Relaxed structures: W4Mo2Ir3Ag3

One point defect at a time was put into W4Mo2Ir3Ag3: Mo vacancy (next to 4 Ag, 4 Ir, 1 Mo and 3 W); Ag-on-Ir antisite (next to 2 Ag, 2 Ir, 4 Mo and 4 W). The perfect cell has 24 atoms. Its lattice was held, and the atoms relaxed.

W4Mo2Ir3Ag3 (Pm), relaxed in PBEsol (VASP):
{"group": "Pm", "cell": {"a": 4.904, "b": 4.485, "c": 8.266, "beta": 90.04}, "sites": [["Ag", "1a", 0.3417, 0, 0.5002], ["Ag", "1b", 0.6585, 0.5, 0.1649], ["Ag", "1b", 0.6619, 0.5, 0.5021], ["Ir", "1a", 0.3305, 0, 0.8352], ["Ir", "1a", 0.3325, 0, 0.1668], ["Ir", "1b", 0.6694, 0.5, 0.8329], ["Mo", "1b", 0.1648, 0.5, 0.6744], ["Mo", "1b", 0.1654, 0.5, 0.9992], ["W", "1a", 0.8305, 0, 0.9948], ["W", "1a", 0.8398, 0, 0.6742], ["W", "1a", 0.8445, 0, 0.3282], ["W", "1b", 0.1605, 0.5, 0.3271]]}

A neutral Mo vacancy (next to 4 Ag, 4 Ir, 1 Mo and 3 W) in W4Mo2Ir3Ag3 (Pm), 24-atom cell, relaxed in r2SCAN (VASP):
23
Lattice="-4.9435 4.5085 -0.0009 4.9435 4.5085 0.0009 -0.0018 -4.5085 -8.3169" pbc="T T T"
Ir -1.642 -0.003 -6.922
Ir 3.302 0.003 -6.921
Ag -3.265 2.254 -6.932
Ag 1.712 2.254 -6.933
W -0.786 2.254 -5.728
W -0.775 -2.254 -5.617
W 0.772 -0.008 -5.561
W 0.772 4.516 -5.561
Ag -1.677 0.059 -4.141
Ag -3.227 2.254 -4.118
Ag 1.603 2.254 -4.114
Ag -1.677 4.449 -4.141
Mo -0.816 6.763 -2.768
W 0.754 0.011 -2.631
W 0.754 4.497 -2.631
Ir 1.651 2.254 -1.365
Ir -1.607 4.529 -1.38
Ir 3.337 4.488 -1.379
Ir 1.594 6.763 -1.383
Mo -0.807 2.254 -0.123
Mo -0.819 6.763 -0.052
W -4.122 4.518 -0.029
W 0.821 4.499 -0.028

A neutral Mo vacancy (next to 4 Ag, 4 Ir, 1 Mo and 3 W) in W4Mo2Ir3Ag3 (Pm), 24-atom cell, relaxed in PBEsol (VASP):
23
Lattice="-4.9039 4.4849 -0.0019 4.9039 4.4849 0.0019 -0.0033 -4.4849 -8.2663" pbc="T T T"
Ir -1.624 -0.007 -6.885
Ir 3.28 0.007 -6.884
Ag -3.244 2.242 -6.888
Ag 1.689 2.242 -6.896
W -0.79 2.242 -5.665
W -0.783 -2.242 -5.569
W 0.771 -0.001 -5.524
W 0.771 4.486 -5.524
Ag -1.662 0.055 -4.119
Ag -3.211 2.242 -4.093
Ag 1.597 2.242 -4.089
Ag -1.662 4.429 -4.119
Mo -0.819 6.727 -2.749
W 0.752 0.016 -2.634
W 0.752 4.469 -2.634
Ir 1.641 2.242 -1.353
Ir -1.598 4.509 -1.372
Ir 3.306 4.461 -1.37
Ir 1.585 6.727 -1.379
Mo -0.805 2.242 -0.119
W -4.082 4.493 -0.031
W 0.821 4.477 -0.029
Mo -0.817 6.727 -0.047

A neutral Ag-on-Ir antisite (next to 2 Ag, 2 Ir, 4 Mo and 4 W) in W4Mo2Ir3Ag3 (Pm), 24-atom cell, relaxed in r2SCAN (VASP):
24
Lattice="-4.9435 4.5085 -0.0009 4.9435 4.5085 0.0009 -0.0018 -4.5085 -8.3169" pbc="T T T"
Ir -1.661 -0.008 -6.936
Ir 3.282 0.008 -6.935
Ag -3.24 2.254 -6.934
Ag 1.695 2.254 -6.946
W -0.792 -2.254 -5.588
W 0.747 0.001 -5.583
W -0.782 2.254 -5.626
W 0.747 4.508 -5.583
Ag -1.714 0.012 -4.155
Ag 1.69 2.254 -4.155
Ag -1.714 4.497 -4.155
Ag -3.264 2.254 -4.145
W 0.76 0.039 -2.711
Mo -0.765 2.254 -2.724
W 0.76 4.47 -2.711
Mo -0.813 6.763 -2.724
Ag -3.243 2.254 -1.389
Ir 1.653 2.254 -1.384
Ir -1.645 4.54 -1.37
Ir 3.299 4.477 -1.369
Mo -0.775 2.254 -0.004
W 0.81 4.461 -0.021
W -4.134 4.556 -0.022
Mo -0.808 6.763 -0.004

A neutral Ag-on-Ir antisite (next to 2 Ag, 2 Ir, 4 Mo and 4 W) in W4Mo2Ir3Ag3 (Pm), 24-atom cell, relaxed in PBEsol (VASP):
24
Lattice="-4.9039 4.4849 -0.0019 4.9039 4.4849 0.0019 -0.0033 -4.4849 -8.2663" pbc="T T T"
Ir -1.644 -0.009 -6.895
Ir 3.26 0.009 -6.894
Ag -3.221 2.242 -6.894
Ag 1.676 2.242 -6.901
W -0.785 2.242 -5.585
W -0.794 -2.242 -5.547
W 0.751 0.001 -5.543
W 0.751 4.484 -5.543
Ag -1.69 0.012 -4.13
Ag -3.243 2.242 -4.121
Ag 1.668 2.242 -4.126
Ag -1.69 4.473 -4.13
W 0.763 0.036 -2.701
Mo -0.773 2.242 -2.709
W 0.763 4.449 -2.701
Mo -0.814 6.727 -2.713
Ag -3.225 2.242 -1.382
Ir 1.637 2.242 -1.376
Ir -1.63 4.518 -1.363
Ir 3.274 4.452 -1.361
Mo -0.781 2.242 -0.009
W 0.809 4.441 -0.017
W -4.095 4.529 -0.019
Mo -0.808 6.727 -0.006
